Relaxed structures: ZrAl3

One point defect at a time was put into ZrAl3: Zr-on-Al antisite (site 2 of 3); Al vacancy (site 3 of 3); Zr vacancy. The perfect cell has 32 atoms. Its lattice was held, and the atoms relaxed.

A neutral Zr-on-Al antisite (site 2 of 3) in ZrAl3 (I4/mmm), 32-atom cell, relaxed in PBEsol (VASP):
32
Lattice="0 -7.9733 0 7.9733 0 0 -1.9933 -1.9933 8.5926" pbc="T T T"
Al 3.988 -5.981 0.001
Al 1.995 -3.985 0.008
Al 3.988 -1.992 0.001
Al 7.968 -1.992 0.011
Al 1.994 -0.001 -0.001
Al 5.979 -0.002 -0.001
Zr 0.012 -7.976 2.025
Zr 3.974 -7.977 2.01
Zr 0.029 -3.986 2.036
Zr 3.957 -3.981 2.021
Al 5.98 -5.979 2.143
Al 5.982 -1.996 2.141
Al 1.993 -6.002 2.162
Al 1.991 -1.972 2.165
Al 1.995 -7.975 4.296
Al 5.978 -7.979 4.263
Al 0.037 -6.017 4.296
Al 3.951 -6.02 4.291
Al 1.999 -3.985 4.329
Zr 5.977 -3.984 4.296
Al 0.04 -1.958 4.302
Al 3.948 -1.955 4.296
Al 0.022 -7.973 6.431
Al 3.966 -7.971 6.427
Al -0.001 -3.986 6.45
Al 3.989 -3.989 6.452
Zr 1.996 -5.992 6.568
Zr 5.98 -6.009 6.556
Zr 1.997 -1.98 6.583
Zr 5.974 -1.964 6.571
Al 5.978 -7.975 8.584
Al 3.985 -5.974 8.582

A neutral Al vacancy (site 3 of 3) in ZrAl3 (I4/mmm), 32-atom cell, relaxed in PBEsol (VASP):
31
Lattice="0 -7.9733 0 7.9733 0 0 -1.9933 -1.9933 8.5926" pbc="T T T"
Zr -0.004 -7.978 2.017
Zr 3.99 -7.977 2.029
Zr -0.004 -3.983 2.029
Zr 3.988 -3.985 2.035
Al 1.995 -5.978 2.166
Al 5.977 -5.977 2.157
Al 1.996 -1.996 2.157
Al 5.977 -1.996 2.208
Al 1.996 -7.975 4.294
Al 5.978 -7.969 4.299
Al -0.002 -5.977 4.294
Al 3.987 -5.967 4.321
Al 2.006 -3.987 4.321
Al 5.967 -3.991 4.326
Al 0.004 -1.995 4.299
Al 3.983 -2.007 4.326
Al 0 -7.973 6.444
Al 3.988 -7.972 6.435
Al 0.001 -3.986 6.435
Zr 1.98 -5.993 6.553
Zr 5.994 -5.991 6.559
Zr 1.983 -1.979 6.559
Zr 5.994 -1.98 6.558
Al 0.001 -9.963 8.583
Al -1.989 -7.973 8.583
Al 1.989 -7.972 8.583
Al 0.001 -5.984 8.583
Al 3.986 -5.956 8.566
Al 2.018 -3.988 8.566
Al 5.956 -3.987 8.564
Al 3.987 -2.018 8.564

A neutral Zr vacancy in ZrAl3 (I4/mmm), 32-atom cell, relaxed in PBEsol (VASP):
31
Lattice="0 -7.9733 0 7.9733 0 0 -1.9933 -1.9933 8.5926" pbc="T T T"
Al 5.963 -7.969 0.016
Al -0.003 -5.963 0.014
Al 3.989 -5.929 0.024
Al 2.044 -3.984 0.024
Al 5.928 -3.988 0.028
Al 0.004 -2.011 0.016
Al 3.985 -2.045 0.028
Al 2.01 -0.003 0.014
Zr -0.002 -7.975 2.03
Zr 3.987 -7.973 2.028
Zr 0 -3.986 2.028
Al 2.081 -5.892 2.138
Al 5.893 -5.893 2.139
Al 2.08 -2.081 2.139
Al 5.888 -2.085 2.156
Al 1.975 -7.983 4.279
Al 5.999 -7.971 4.284
Al -0.009 -5.998 4.279
Al 3.996 -6.009 4.295
Al 1.964 -3.978 4.295
Al 6.007 -3.984 4.303
Al 0.002 -1.974 4.284
Al 3.989 -1.967 4.303
Al 3.981 -7.97 6.416
Al 0.004 -3.992 6.416
Al 3.982 -3.992 6.414
Al 0.007 -7.966 6.474
Zr 1.999 -5.974 6.53
Zr 5.974 -5.975 6.541
Zr 1.998 -1.999 6.541
Zr 5.976 -1.997 6.593
